Relaxed structures: CrVTe4

In CrVTe4, every V atom was replaced by Nb or Ta. Each began in the structure of CrVTe4, and the atoms and the lattice relaxed within its symmetry.

CrNbTe4 (P2/m), held on the lattice of CrVTe4, spin-polarized, relaxed in rev-vdW-DF2 (VASP):
{"group": "P2/m", "cell": {"a": 6.2, "b": 3.718, "c": 6.572, "beta": 90.36}, "sites": [["Cr", "1f", 0, 0.5, 0.5], ["Nb", "1a", 0, 0, 0], ["Te", "2m", 0.2634, 0, 0.3426], ["Te", "2n", 0.2795, 0.5, 0.8241]]}
